Relaxed structures: LaBi2AlO6

In LaBi2AlO6, one La atom in 4 was replaced by Sc or Sr. All runs used one cell of 40 atoms, in which the atoms and the lattice relaxed.

LaBi2AlO6 (R3), relaxed in PBEsol (our DFT code):
{"group": "R3", "cell": {"a": 5.833, "c": 14.443}, "sites": [["Al", "3a", 0, 0, 0.2183], ["Bi", "3a", 0, 0, 0.0058], ["Bi", "3a", 0, 0, 0.5093], ["La", "3a", 0, 0, 0.734], ["O", "9b", 0.0103, 0.4157, 0.9489], ["O", "9b", 0.0911, 0.6892, 0.793]]}

LaBi2AlO6 (R3), relaxed in SG4 (VASP):
{"group": "R3", "cell": {"a": 5.829, "c": 14.408}, "sites": [["Al", "3a", 0, 0, 0.2182], ["Bi", "3a", 0, 0, 0.0053], ["Bi", "3a", 0, 0, 0.5088], ["La", "3a", 0, 0, 0.7339], ["O", "9b", 0.0107, 0.4165, 0.9491], ["O", "9b", 0.0914, 0.6898, 0.7932]]}

Sc substituting for La in LaBi2AlO6 (R3), 1 in 4, relaxed in PBEsol (our DFT code):
{"group": "R3", "cell": {"a": 11.538, "c": 14.371}, "sites": [["Al", "3a", 0, 0, 0.2131], ["Al", "9b", 0.1662, 0.8319, 0.5546], ["Bi", "3a", 0, 0, 0.5138], ["Bi", "3a", 0, 0, 0.9992], ["Bi", "9b", 0.0031, 0.5053, 0.5064], ["Bi", "9b", 0.1736, 0.8263, 0.3412], ["La", "9b", 0.1651, 0.3344, 0.0655], ["O", "9b", 0.0034, 0.1295, 0.1204], ["O", "9b", 0.0163, 0.6371, 0.1327], ["O", "9b", 0.0396, 0.2254, 0.4616], ["O", "9b", 0.0434, 0.369, 0.6155], ["O", "9b", 0.0454, 0.8826, 0.6204], ["O", "9b", 0.1264, 0.6743, 0.6202], ["O", "9b", 0.1644, 0.1284, 0.2765], ["O", "9b", 0.176, 0.0495, 0.7909], ["Sc", "3a", 0, 0, 0.7284]]}

Sc substituting for La in LaBi2AlO6 (R3), 1 in 4, relaxed in SG4 (VASP):
{"group": "R3", "cell": {"a": 11.528, "c": 14.325}, "sites": [["Al", "3a", 0, 0, 0.2127], ["Al", "9b", 0.1666, 0.8322, 0.5543], ["Bi", "3a", 0, 0, 0.5135], ["Bi", "3a", 0, 0, 0.998], ["Bi", "9b", 0.0037, 0.506, 0.5056], ["Bi", "9b", 0.1723, 0.8256, 0.3405], ["La", "9b", 0.1642, 0.3339, 0.0655], ["O", "9b", 0.0023, 0.1289, 0.1201], ["O", "9b", 0.0179, 0.6381, 0.1331], ["O", "9b", 0.0394, 0.2248, 0.4613], ["O", "9b", 0.0427, 0.3688, 0.6152], ["O", "9b", 0.0467, 0.8832, 0.6212], ["O", "9b", 0.1261, 0.6748, 0.6209], ["O", "9b", 0.1641, 0.1291, 0.2765], ["O", "9b", 0.1768, 0.0509, 0.7921], ["Sc", "3a", 0, 0, 0.7289]]}

Sc substituting for La in LaBi2AlO6 (R3), 1 in 4, relaxed in r2SCAN (our DFT code):
{"group": "R3", "cell": {"a": 11.616, "c": 14.489}, "sites": [["Al", "3a", 0, 0, 0.2136], ["Al", "9b", 0, 0.5018, 0.2223], ["Bi", "3a", 0, 0, 0.0033], ["Bi", "3a", 0, 0, 0.5151], ["Bi", "9b", 0.0026, 0.5038, 0.5098], ["Bi", "9b", 0.1737, 0.3482, 0.3454], ["La", "9b", 0.1661, 0.3348, 0.0671], ["O", "9b", 0.0072, 0.13, 0.1205], ["O", "9b", 0.0153, 0.6337, 0.131], ["O", "9b", 0.0402, 0.2307, 0.4622], ["O", "9b", 0.0461, 0.8842, 0.6172], ["O", "9b", 0.0502, 0.3758, 0.6144], ["O", "9b", 0.1225, 0.6732, 0.6182], ["O", "9b", 0.1648, 0.1229, 0.2757], ["O", "9b", 0.1742, 0.0486, 0.7874], ["Sc", "3a", 0, 0, 0.7267]]}

Sc substituting for La in LaBi2AlO6 (R3), 1 in 4, relaxed in HSE06 (our DFT code):
{"group": "R3", "cell": {"a": 11.63, "c": 14.804}, "sites": [["Al", "3a", 0, 0, 0.2156], ["Al", "9b", 0.0028, 0.5052, 0.2231], ["Bi", "3a", 0, 0, 0.0133], ["Bi", "3a", 0, 0, 0.5175], ["Bi", "9b", 0.0038, 0.5004, 0.5155], ["Bi", "9b", 0.1726, 0.3477, 0.3518], ["La", "9b", 0.1679, 0.8309, 0.0656], ["O", "9b", 0.0162, 0.6305, 0.1282], ["O", "9b", 0.0204, 0.1353, 0.1225], ["O", "9b", 0.0375, 0.2359, 0.4644], ["O", "9b", 0.0442, 0.8838, 0.6132], ["O", "9b", 0.0608, 0.3867, 0.6125], ["O", "9b", 0.1152, 0.6696, 0.6138], ["O", "9b", 0.1662, 0.1129, 0.2761], ["O", "9b", 0.1703, 0.0436, 0.7811], ["Sc", "3a", 0, 0, 0.7222]]}

Sr substituting for La in LaBi2AlO6 (R3), 1 in 4, spin-polarized, relaxed in PBEsol (our DFT code):
{"group": "R3", "cell": {"a": 11.596, "c": 14.724}, "sites": [["Al", "3a", 0, 0, 0.2131], ["Al", "9b", 0.0018, 0.5022, 0.2174], ["Bi", "3a", 0, 0, 0.0081], ["Bi", "3a", 0, 0, 0.5338], ["Bi", "9b", 0.1488, 0.806, 0.3383], ["Bi", "9b", 0.1662, 0.8289, 0.8404], ["La", "9b", 0.1512, 0.3452, 0.061], ["O", "9b", 0.017, 0.7091, 0.4575], ["O", "9b", 0.0219, 0.1371, 0.1217], ["O", "9b", 0.0327, 0.185, 0.4743], ["O", "9b", 0.0417, 0.8606, 0.6306], ["O", "9b", 0.0449, 0.3701, 0.6092], ["O", "9b", 0.1232, 0.667, 0.6086], ["O", "9b", 0.1646, 0.116, 0.2743], ["O", "9b", 0.1686, 0.444, 0.4539], ["Sr", "3a", 0, 0, 0.7555]]}

Sr substituting for La in LaBi2AlO6 (R3), 1 in 4, spin-polarized, relaxed in r2SCAN (our DFT code) (doubtful: this method may have relaxed the cell to another structure than the given one):
{"group": "R3", "cell": {"a": 11.681, "c": 15.525}, "sites": [["Al", "3a", 0, 0, 0.2122], ["Al", "9b", 0.0047, 0.4938, 0.2215], ["Bi", "3a", 0, 0, 0.0219], ["Bi", "3a", 0, 0, 0.5481], ["Bi", "9b", 0.1116, 0.7608, 0.342], ["Bi", "9b", 0.1549, 0.8133, 0.8439], ["La", "9b", 0.1244, 0.359, 0.0592], ["O", "9b", 0.016, 0.1364, 0.1166], ["O", "9b", 0.0393, 0.7011, 0.1052], ["O", "9b", 0.047, 0.1832, 0.4836], ["O", "9b", 0.0584, 0.3899, 0.6043], ["O", "9b", 0.0612, 0.8797, 0.6407], ["O", "9b", 0.0853, 0.675, 0.6014], ["O", "9b", 0.1636, 0.1058, 0.2674], ["O", "9b", 0.1967, 0.4342, 0.4568], ["Sr", "3a", 0, 0, 0.7619]]}

Sr substituting for La in LaBi2AlO6 (R3), 1 in 4, spin-polarized, relaxed in HSE06 (our DFT code) (doubtful: this method may have relaxed the cell to another structure than the given one):
{"group": "R3", "cell": {"a": 11.652, "c": 15.759}, "sites": [["Al", "3a", 0, 0, 0.2142], ["Al", "9b", 0.0032, 0.4895, 0.2199], ["Bi", "3a", 0, 0, 0.0274], ["Bi", "3a", 0, 0, 0.5516], ["Bi", "9b", 0.1136, 0.7582, 0.3417], ["Bi", "9b", 0.1539, 0.8109, 0.8457], ["La", "9b", 0.1249, 0.3603, 0.0586], ["O", "9b", 0.0009, 0.2706, 0.9381], ["O", "9b", 0.0173, 0.1382, 0.1179], ["O", "9b", 0.0371, 0.7026, 0.099], ["O", "9b", 0.041, 0.1821, 0.488], ["O", "9b", 0.0601, 0.8837, 0.6422], ["O", "9b", 0.0802, 0.679, 0.597], ["O", "9b", 0.1637, 0.1054, 0.2675], ["O", "9b", 0.1957, 0.4334, 0.4561], ["Sr", "3a", 0, 0, 0.7637]]}
